Relaxed structures: Co2Ag3Cu2

In Co2Ag3Cu2, every Co atom was replaced by Ni or Ir. Each began in the structure of Co2Ag3Cu2, and the atoms and the lattice relaxed within its symmetry.

Ir2Ag3Cu2 (C2/m), held on the lattice of Co2Ag3Cu2, relaxed in PBEsol (VASP):
{"group": "C2/m", "cell": {"a": 8.443, "b": 3.839, "c": 5.883, "beta": 97.13}, "sites": [["Ag", "2b", 0, 0.5, 0], ["Ag", "4i", 0.2112, 0, 0.1546], ["Cu", "4i", 0.1374, 0.5, 0.4287], ["Ir", "4i", 0.0774, 0, 0.6902]]}
